Relaxed structures: In11GaAl6As18

A second Ga atom was put on In sites at different distances from the first, in Ga-doped In2AlAs3. All runs used one cell of 36 atoms, in which the atoms and the lattice relaxed.

In11GaAl6As18 (P1), relaxed in HSE06:
36
Lattice="-1.9281 -4.1969 8.1732 -7.2298 -2.099 -8.1733 9.1578 -6.2958 -0.0004" pbc="T T T"
As -1.539 -6.296 -6.913
As -4.944 -4.198 -5.327
In -3.427 -6.302 -5.071
In -3.437 -2.081 -5.1
As 1.083 -8.391 -4.041
Al 2.428 -6.296 -3.752
Al -6.758 -4.198 -3.663
As -2.495 -2.087 -2.653
As -2.484 -6.299 -2.628
In -0.955 -8.412 -2.373
In -0.964 -4.189 -2.397
As 3.494 -6.296 -1.482
As -5.766 -4.198 -1.35
Al 4.788 -8.404 -1.051
Al -4.372 -6.286 -1.039
As 0.108 -12.488 0.018
As 0.104 -8.503 0.005
As 0.034 -4.191 -0.003
Ga 1.509 -10.494 0.313
In 1.517 -6.319 0.284
In 1.521 -2.074 0.338
As 5.717 -8.378 1.253
As -3.443 -6.312 1.265
In -1.903 -8.415 1.694
In 7.252 -6.274 1.699
In -1.936 -4.198 1.711
As 2.254 -10.494 2.671
As 2.283 -6.294 2.79
In 3.785 -8.405 3.051
As -0.84 -8.395 4.127
As -0.848 -4.199 4.137
Al 0.488 -6.295 4.468
As 4.737 -8.403 5.492
In -2.877 -4.188 5.814
As 1.557 -6.296 6.731
Al 2.882 -8.395 7.106

In11GaAl6As18 (P1), relaxed in PBEsol:
36
Lattice="-1.9203 -4.1836 8.1446 -7.2086 -2.0924 -8.1466 9.1305 -6.2782 0.0006" pbc="T T T"
As -1.534 -6.277 -6.889
As -4.929 -4.185 -5.306
In -3.415 -6.284 -5.052
In -3.426 -2.073 -5.083
As 1.079 -8.366 -4.029
Al 2.418 -6.278 -3.74
Al -6.743 -4.184 -3.649
As -2.474 -6.281 -2.617
As -2.487 -2.08 -2.643
In -0.952 -8.388 -2.366
In -0.96 -4.176 -2.392
As 3.488 -6.278 -1.481
As -5.751 -4.184 -1.344
Al 4.771 -8.381 -1.047
Al -4.361 -6.264 -1.036
As 0.114 -12.449 0.02
As 0.109 -8.482 0.005
As 0.035 -4.178 -0.003
Ga 1.508 -10.463 0.31
In 1.515 -6.301 0.278
In 1.52 -2.068 0.338
As 5.702 -8.352 1.249
As -3.43 -6.295 1.26
In -1.895 -8.39 1.687
In 7.231 -6.255 1.694
In -1.931 -4.185 1.705
As 2.247 -10.463 2.657
As 2.275 -6.275 2.778
In 3.775 -8.381 3.039
As -0.835 -8.37 4.11
As -0.846 -4.187 4.12
Al 0.483 -6.275 4.452
As 4.725 -8.38 5.473
In -2.865 -4.176 5.795
As 1.556 -6.276 6.706
Al 2.874 -8.369 7.082

In11GaAl6As18 (P1), relaxed in r2SCAN:
36
Lattice="-1.9274 -4.1932 8.1676 -7.2288 -2.0974 -8.1683 9.1569 -6.2917 -0.0006" pbc="T T T"
As -1.541 -6.292 -6.914
As -4.945 -4.195 -5.318
In -3.425 -6.298 -5.067
In -3.437 -2.079 -5.098
As 1.086 -8.385 -4.038
Al 2.428 -6.292 -3.752
Al -6.759 -4.194 -3.659
As -2.485 -6.295 -2.623
As -2.497 -2.086 -2.648
In -0.954 -8.407 -2.372
In -0.963 -4.186 -2.397
As 3.497 -6.291 -1.487
As -5.767 -4.194 -1.348
Al 4.785 -8.398 -1.052
Al -4.373 -6.28 -1.039
As 0.114 -12.474 0.02
As 0.109 -8.502 0.006
As 0.035 -4.188 -0.003
Ga 1.511 -10.486 0.313
In 1.519 -6.316 0.281
In 1.524 -2.072 0.339
As 5.716 -8.371 1.247
As -3.444 -6.308 1.26
In -1.901 -8.41 1.692
In 7.252 -6.269 1.697
In -1.936 -4.194 1.711
As 2.25 -10.486 2.666
As 2.28 -6.289 2.79
In 3.785 -8.399 3.046
As -0.835 -8.389 4.124
As -0.845 -4.196 4.135
Al 0.487 -6.29 4.464
As 4.735 -8.398 5.489
In -2.875 -4.185 5.812
As 1.559 -6.29 6.724
Al 2.881 -8.388 7.098

In5GaAl3As9 (P1), close pair, relaxed in HSE06:
36
Lattice="-1.9197 -4.1838 8.1388 -7.201 -2.0883 -8.1374 9.1213 -6.2728 0.0021" pbc="T T T"
As -1.527 -6.27 -6.915
As -4.913 -4.175 -5.306
In -3.413 -6.3 -5.073
In -3.42 -2.048 -5.046
As 1.101 -8.349 -4.034
Al 2.444 -6.254 -3.74
Al -6.724 -4.181 -3.649
As -2.476 -6.274 -2.628
As -2.483 -2.077 -2.593
In -0.964 -8.395 -2.402
In -0.952 -4.179 -2.369
As 3.475 -6.27 -1.469
As -5.747 -4.183 -1.338
Al 4.751 -8.372 -1.002
Al -4.354 -6.262 -1.032
As 0.093 -12.425 0.031
As 0.089 -8.48 -0.019
As 0.026 -4.178 0.031
Ga 1.514 -10.44 0.342
In 1.509 -6.311 0.303
In 1.507 -2.056 0.33
As 5.588 -8.348 1.347
As -3.436 -6.291 1.27
In -1.894 -8.384 1.685
In 7.193 -6.271 1.701
In -1.962 -4.165 1.723
As 2.323 -10.357 2.685
As 2.351 -6.379 2.789
Ga 3.76 -8.376 3.04
As -0.836 -8.365 4.111
As -0.821 -4.198 4.115
Al 0.517 -6.293 4.437
As 4.681 -8.379 5.334
In -2.864 -4.154 5.774
As 1.553 -6.275 6.701
Al 2.882 -8.367 7.033

In5GaAl3As9 (P1), close pair, relaxed in PBEsol:
36
Lattice="-1.9126 -4.1706 8.1108 -7.1795 -2.0819 -8.1107 9.094 -6.2553 0.0025" pbc="T T T"
As -1.522 -6.251 -6.892
As -4.898 -4.162 -5.286
In -3.402 -6.283 -5.057
In -3.408 -2.039 -5.026
As 1.099 -8.324 -4.023
Al 2.435 -6.236 -3.73
Al -6.71 -4.168 -3.636
As -2.467 -6.256 -2.618
As -2.473 -2.071 -2.579
In -0.961 -8.372 -2.397
In -0.947 -4.167 -2.362
As 3.467 -6.252 -1.466
As -5.733 -4.171 -1.332
Al 4.733 -8.349 -0.996
Al -4.343 -6.241 -1.029
As 0.097 -12.384 0.033
As 0.092 -8.46 -0.02
As 0.027 -4.164 0.033
Ga 1.514 -10.409 0.342
In 1.506 -6.294 0.299
In 1.505 -2.048 0.329
As 5.569 -8.323 1.345
As -3.424 -6.274 1.266
In -1.886 -8.359 1.678
In 7.17 -6.253 1.695
In -1.961 -4.151 1.717
As 2.32 -10.323 2.673
As 2.346 -6.364 2.778
Ga 3.75 -8.351 3.028
As -0.832 -8.341 4.095
As -0.818 -4.186 4.096
Al 0.513 -6.273 4.42
As 4.668 -8.357 5.311
In -2.851 -4.14 5.755
As 1.551 -6.256 6.677
Al 2.876 -8.342 7.008

In5GaAl3As9 (P1), close pair, relaxed in r2SCAN:
36
Lattice="-1.9187 -4.18 8.1317 -7.1993 -2.0862 -8.1307 9.1193 -6.2681 0.0023" pbc="T T T"
As -1.528 -6.265 -6.916
As -4.913 -4.172 -5.296
In -3.41 -6.296 -5.07
In -3.417 -2.044 -5.04
As 1.106 -8.342 -4.03
Al 2.443 -6.248 -3.739
Al -6.724 -4.177 -3.645
As -2.477 -6.269 -2.623
As -2.484 -2.075 -2.584
In -0.963 -8.39 -2.402
In -0.951 -4.175 -2.367
As 3.476 -6.265 -1.471
As -5.747 -4.18 -1.336
Al 4.746 -8.365 -1
Al -4.354 -6.256 -1.032
As 0.098 -12.409 0.033
As 0.093 -8.479 -0.019
As 0.027 -4.173 0.034
Ga 1.516 -10.43 0.343
In 1.51 -6.307 0.302
In 1.509 -2.052 0.331
As 5.579 -8.341 1.347
As -3.435 -6.286 1.265
In -1.892 -8.378 1.682
In 7.19 -6.267 1.7
In -1.965 -4.159 1.724
As 2.323 -10.345 2.681
As 2.351 -6.378 2.789
Ga 3.757 -8.369 3.036
As -0.832 -8.358 4.108
As -0.816 -4.195 4.112
Al 0.517 -6.287 4.432
As 4.676 -8.374 5.324
In -2.862 -4.149 5.769
As 1.555 -6.27 6.693
Al 2.881 -8.36 7.023

In5GaAl3As9 (P1), middle pair, relaxed in HSE06:
36
Lattice="-1.9238 -4.1822 8.1429 -7.1967 -2.0912 -8.1388 9.1201 -6.2729 -0.004" pbc="T T T"
As -1.524 -6.267 -6.886
As -4.9 -4.166 -5.313
In -3.41 -6.28 -5.053
As 1.077 -8.359 -4.035
Al 2.426 -6.279 -3.722
Al -6.739 -4.19 -3.683
As -2.48 -6.28 -2.614
As -2.488 -2.074 -2.639
In -0.952 -8.384 -2.363
In -0.974 -4.173 -2.349
As 3.473 -6.279 -1.445
As -5.755 -4.191 -1.36
Al 4.776 -8.395 -1.031
Al -4.343 -6.248 -1.009
As 0.107 -12.443 -0.011
As 0.097 -8.475 0.013
As -0.066 -4.177 0.084
Ga 1.501 -10.458 0.309
In 1.476 -6.28 0.3
In 1.482 -2.083 0.344
As 5.773 -8.455 1.26
As -3.346 -6.187 1.283
In -1.893 -8.363 1.713
In 7.222 -6.273 1.669
Ga -1.924 -4.183 1.694
As 2.24 -10.457 2.661
As 2.291 -6.289 2.779
In 3.802 -8.396 3.022
In -5.311 -6.235 3.05
As -0.888 -4.183 3.991
As -0.839 -8.366 4.15
Al 0.478 -6.259 4.434
As 4.708 -8.375 5.47
In -2.855 -4.171 5.749
As 1.529 -6.258 6.716
Al 2.856 -8.358 7.078

In5GaAl3As9 (P1), middle pair, relaxed in PBEsol:
36
Lattice="-1.9155 -4.1689 8.1143 -7.1765 -2.0847 -8.1129 9.0929 -6.255 -0.0022" pbc="T T T"
As -1.521 -6.247 -6.863
As -4.883 -4.152 -5.291
In -3.4 -6.263 -5.035
As 1.072 -8.334 -4.025
Al 2.415 -6.261 -3.708
Al -6.726 -4.177 -3.671
As -2.472 -6.263 -2.603
As -2.481 -2.065 -2.63
In -0.949 -8.361 -2.356
In -0.972 -4.16 -2.343
As 3.465 -6.261 -1.44
As -5.741 -4.179 -1.356
Al 4.757 -8.372 -1.025
Al -4.333 -6.228 -1.003
As 0.113 -12.403 -0.01
As 0.1 -8.454 0.014
As -0.068 -4.163 0.086
Ga 1.501 -10.427 0.306
In 1.471 -6.261 0.295
In 1.48 -2.079 0.346
As 5.761 -8.433 1.256
As -3.328 -6.166 1.277
In -1.885 -8.338 1.708
In 7.2 -6.254 1.661
Ga -1.918 -4.17 1.688
As 2.233 -10.425 2.648
As 2.285 -6.273 2.769
In 3.795 -8.373 3.009
In -5.29 -6.212 3.036
As -0.885 -4.17 3.968
As -0.834 -8.341 4.137
Al 0.473 -6.237 4.419
As 4.697 -8.352 5.451
In -2.84 -4.158 5.727
As 1.526 -6.237 6.692
Al 2.847 -8.331 7.054

In5GaAl3As9 (P1), middle pair, relaxed in r2SCAN:
36
Lattice="-1.9233 -4.1783 8.1363 -7.1939 -2.0895 -8.1321 9.1175 -6.2682 -0.0047" pbc="T T T"
As -1.525 -6.262 -6.885
As -4.899 -4.162 -5.303
In -3.407 -6.276 -5.049
As 1.08 -8.352 -4.032
Al 2.425 -6.274 -3.72
Al -6.739 -4.186 -3.679
As -2.481 -6.275 -2.608
As -2.49 -2.072 -2.635
In -0.951 -8.379 -2.362
In -0.973 -4.17 -2.347
As 3.475 -6.274 -1.447
As -5.756 -4.188 -1.357
Al 4.772 -8.39 -1.031
Al -4.344 -6.242 -1.007
As 0.112 -12.428 -0.011
As 0.102 -8.473 0.014
As -0.069 -4.173 0.088
Ga 1.503 -10.45 0.308
In 1.476 -6.275 0.298
In 1.483 -2.081 0.346
As 5.774 -8.452 1.255
As -3.341 -6.178 1.279
In -1.891 -8.356 1.712
In 7.221 -6.268 1.665
Ga -1.924 -4.18 1.692
As 2.236 -10.448 2.656
As 2.288 -6.284 2.78
In 3.803 -8.391 3.016
In -5.307 -6.227 3.046
As -0.887 -4.18 3.982
As -0.835 -8.359 4.149
Al 0.477 -6.252 4.429
As 4.704 -8.369 5.466
In -2.853 -4.167 5.743
As 1.529 -6.252 6.708
Al 2.853 -8.35 7.07

In5GaAl3As9 (P1), far pair, relaxed in HSE06:
36
Lattice="-1.9167 -4.1808 8.1366 -7.2057 -2.0904 -8.1408 9.1224 -6.271 0.0043" pbc="T T T"
As -1.639 -6.27 -6.784
As -4.852 -4.285 -5.299
Ga -3.428 -6.276 -5.05
In -3.425 -2.097 -5.107
As 1.1 -8.37 -4.026
Al 2.424 -6.272 -3.735
Al -6.703 -4.2 -3.663
As -2.515 -6.275 -2.757
As -2.489 -2.078 -2.657
In -0.954 -8.359 -2.379
In -0.972 -4.185 -2.428
As 3.476 -6.273 -1.467
As -5.744 -4.182 -1.349
Al -4.345 -6.261 -1.081
Al 4.769 -8.372 -1.044
Al 4.773 -4.181 -1.014
As 0.099 -12.443 0.049
As 0.087 -8.458 0.011
As 0.019 -4.187 -0.03
Ga 1.495 -10.446 0.309
In 1.52 -6.286 0.316
In 1.513 -2.085 0.354
As -3.422 -6.287 1.222
As 5.69 -8.346 1.259
In -1.924 -8.4 1.695
In 7.191 -6.232 1.715
In -1.926 -4.181 1.699
As 2.256 -10.446 2.658
As 2.356 -6.168 2.801
In 3.776 -8.348 3.07
As -0.81 -8.35 4.096
As -0.843 -4.183 4.118
Al 0.516 -6.251 4.44
As 4.72 -8.369 5.516
In -2.857 -4.178 5.803
As 1.549 -6.269 6.708

In5GaAl3As9 (P1), far pair, relaxed in PBEsol:
36
Lattice="-1.9093 -4.1675 8.1086 -7.1843 -2.084 -8.1145 9.0949 -6.2534 0.0049" pbc="T T T"
As -1.638 -6.252 -6.758
As -4.834 -4.277 -5.278
In -3.416 -2.089 -5.094
Ga -3.416 -6.258 -5.032
As 1.098 -8.347 -4.015
Al 2.413 -6.254 -3.724
Al -6.687 -4.187 -3.65
As -2.505 -6.257 -2.752
As -2.482 -2.071 -2.65
In -0.95 -8.334 -2.373
In -0.969 -4.172 -2.425
As 3.468 -6.255 -1.465
As -5.728 -4.169 -1.343
Al -4.332 -6.239 -1.079
Al 4.751 -8.349 -1.04
Al 4.757 -4.168 -1.008
As 0.09 -8.436 0.012
As 0.019 -4.175 -0.032
As 0.104 -12.404 0.053
Ga 1.493 -10.414 0.305
In 1.518 -6.269 0.313
In 1.51 -2.079 0.356
As -3.407 -6.269 1.216
As 5.674 -8.32 1.256
In -1.918 -8.378 1.688
In 7.167 -6.211 1.71
In -1.921 -4.167 1.693
As 2.249 -10.414 2.643
As 2.352 -6.147 2.792
In 3.765 -8.323 3.062
As -0.804 -8.325 4.078
As -0.841 -4.17 4.102
Al 0.512 -6.231 4.424
As 4.709 -8.346 5.501
In -2.845 -4.167 5.786
As 1.547 -6.249 6.684

In5GaAl3As9 (P1), far pair, relaxed in r2SCAN:
36
Lattice="-1.9152 -4.1765 8.1292 -7.2047 -2.0887 -8.1348 9.1205 -6.2661 0.0048" pbc="T T T"
As -1.648 -6.265 -6.778
As -4.851 -4.286 -5.289
In -3.424 -2.095 -5.107
Ga -3.43 -6.271 -5.046
As 1.105 -8.364 -4.022
Al 2.424 -6.266 -3.734
Al -6.703 -4.197 -3.659
As -2.518 -6.27 -2.759
As -2.492 -2.076 -2.654
In -0.953 -8.352 -2.379
In -0.972 -4.182 -2.43
As 3.477 -6.267 -1.47
As -5.744 -4.178 -1.348
Al -4.346 -6.254 -1.083
Al 4.766 -8.365 -1.044
Al 4.769 -4.177 -1.013
As 0.091 -8.455 0.012
As 0.019 -4.184 -0.031
As 0.104 -12.428 0.052
Ga 1.497 -10.437 0.308
In 1.522 -6.282 0.316
In 1.514 -2.083 0.356
As -3.42 -6.282 1.214
As 5.689 -8.338 1.253
In -1.924 -8.396 1.693
In 7.188 -6.224 1.715
In -1.926 -4.177 1.698
As 2.254 -10.437 2.652
As 2.357 -6.159 2.803
In 3.777 -8.34 3.067
As -0.803 -8.342 4.091
As -0.839 -4.179 4.115
Al 0.517 -6.244 4.436
As 4.718 -8.363 5.516
In -2.855 -4.174 5.8
As 1.551 -6.263 6.7
